Relaxed structures: ScAu2Zn

The amount of Nb in ScAu2Zn was varied, by putting it in place of one Sc atom in cells of 32 and 16 atoms. In each cell the atoms and the lattice relaxed.

ScAu2Zn (Fm-3m), relaxed in BEEF-vdW (VASP):
{"group": "Fm-3m", "cell": {"a": 6.637}, "sites": [["Au", "8c", 0.25, 0.25, 0.25], ["Sc", "4a", 0, 0, 0], ["Zn", "4b", 0, 0, 0.5]]}

ScAu2Zn (Fm-3m), relaxed in r2SCAN+SOC (our DFT code):
{"group": "Fm-3m", "cell": {"a": 6.512}, "sites": [["Au", "8c", 0.25, 0.25, 0.25], ["Sc", "4a", 0, 0, 0], ["Zn", "4b", 0, 0, 0.5]]}

Nb substituting for Sc in ScAu2Zn (Fm-3m), 12.5% Nb, relaxed in r2SCAN (our DFT code):
{"group": "Fm-3m", "cell": {"a": 13.033}, "sites": [["Au", "32f", 0.1235, 0.1235, 0.1235], ["Au", "32f", 0.1245, 0.1245, 0.3755], ["Nb", "4a", 0, 0, 0], ["Sc", "4b", 0, 0, 0.5], ["Sc", "24d", 0, 0.25, 0.25], ["Zn", "8c", 0.25, 0.25, 0.25], ["Zn", "24e", 0, 0, 0.2496]]}

Nb substituting for Sc in ScAu2Zn (Fm-3m), 12.5% Nb, relaxed in PBEsol (our DFT code):
{"group": "Fm-3m", "cell": {"a": 12.934}, "sites": [["Au", "32f", 0.1238, 0.1238, 0.1238], ["Au", "32f", 0.1245, 0.1245, 0.3755], ["Nb", "4a", 0, 0, 0], ["Sc", "4b", 0, 0, 0.5], ["Sc", "24d", 0, 0.25, 0.25], ["Zn", "8c", 0.25, 0.25, 0.25], ["Zn", "24e", 0, 0, 0.2493]]}

Nb substituting for Sc in ScAu2Zn (Fm-3m), 12.5% Nb, relaxed in BEEF-vdW (VASP):
{"group": "Fm-3m", "cell": {"a": 13.252}, "sites": [["Au", "32f", 0.1237, 0.1237, 0.1237], ["Au", "32f", 0.1246, 0.1246, 0.3754], ["Nb", "4a", 0, 0, 0], ["Sc", "4b", 0, 0, 0.5], ["Sc", "24d", 0, 0.25, 0.25], ["Zn", "8c", 0.25, 0.25, 0.25], ["Zn", "24e", 0, 0, 0.2492]]}

Nb substituting for Sc in ScAu2Zn (Fm-3m), 12.5% Nb, relaxed in r2SCAN+SOC (our DFT code):
{"group": "Fm-3m", "cell": {"a": 13.006}, "sites": [["Au", "32f", 0.1234, 0.1234, 0.1234], ["Au", "32f", 0.1245, 0.1245, 0.3755], ["Nb", "4a", 0, 0, 0], ["Sc", "4b", 0, 0, 0.5], ["Sc", "24d", 0, 0.25, 0.25], ["Zn", "8c", 0.25, 0.25, 0.25], ["Zn", "24e", 0, 0, 0.25]]}

Nb substituting for Sc in ScAu2Zn (Fm-3m), 12.5% Nb, relaxed in HSE06 (our DFT code):
{"group": "Fm-3m", "cell": {"a": 13.081}, "sites": [["Au", "32f", 0.123, 0.123, 0.123], ["Au", "32f", 0.1242, 0.1242, 0.3758], ["Nb", "4a", 0, 0, 0], ["Sc", "4b", 0, 0, 0.5], ["Sc", "24d", 0, 0.25, 0.25], ["Zn", "8c", 0.25, 0.25, 0.25], ["Zn", "24e", 0, 0, 0.2493]]}

Nb substituting for Sc in ScAu2Zn (Fm-3m), 25% Nb, relaxed in r2SCAN (our DFT code):
{"group": "Pm-3m", "cell": {"a": 6.509}, "sites": [["Au", "8g", 0.2468, 0.2468, 0.2468], ["Nb", "1a", 0, 0, 0], ["Sc", "3c", 0, 0.5, 0.5], ["Zn", "1b", 0.5, 0.5, 0.5], ["Zn", "3d", 0, 0, 0.5]]}

Nb substituting for Sc in ScAu2Zn (Fm-3m), 25% Nb, relaxed in PBEsol (our DFT code):
{"group": "Pm-3m", "cell": {"a": 6.46}, "sites": [["Au", "8g", 0.2472, 0.2472, 0.2472], ["Nb", "1a", 0, 0, 0], ["Sc", "3c", 0, 0.5, 0.5], ["Zn", "1b", 0.5, 0.5, 0.5], ["Zn", "3d", 0, 0, 0.5]]}

Nb substituting for Sc in ScAu2Zn (Fm-3m), 25% Nb, relaxed in BEEF-vdW (VASP):
{"group": "Pm-3m", "cell": {"a": 6.612}, "sites": [["Au", "8g", 0.2474, 0.2474, 0.2474], ["Nb", "1a", 0, 0, 0], ["Sc", "3c", 0, 0.5, 0.5], ["Zn", "1b", 0.5, 0.5, 0.5], ["Zn", "3d", 0, 0, 0.5]]}

Nb substituting for Sc in ScAu2Zn (Fm-3m), 25% Nb, relaxed in LDA (VASP):
{"group": "Pm-3m", "cell": {"a": 6.405}, "sites": [["Au", "8g", 0.2477, 0.2477, 0.2477], ["Nb", "1a", 0, 0, 0], ["Sc", "3c", 0, 0.5, 0.5], ["Zn", "1b", 0.5, 0.5, 0.5], ["Zn", "3d", 0, 0, 0.5]]}

Nb substituting for Sc in ScAu2Zn (Fm-3m), 25% Nb, relaxed in r2SCAN+SOC (our DFT code):
{"group": "Pm-3m", "cell": {"a": 6.496}, "sites": [["Au", "8g", 0.2466, 0.2466, 0.2466], ["Nb", "1a", 0, 0, 0], ["Sc", "3c", 0, 0.5, 0.5], ["Zn", "1b", 0.5, 0.5, 0.5], ["Zn", "3d", 0, 0, 0.5]]}

Nb substituting for Sc in ScAu2Zn (Fm-3m), 25% Nb, relaxed in HSE06 (our DFT code):
{"group": "Pm-3m", "cell": {"a": 6.529}, "sites": [["Au", "8g", 0.2456, 0.2456, 0.2456], ["Nb", "1a", 0, 0, 0], ["Sc", "3c", 0, 0.5, 0.5], ["Zn", "1b", 0.5, 0.5, 0.5], ["Zn", "3d", 0, 0, 0.5]]}
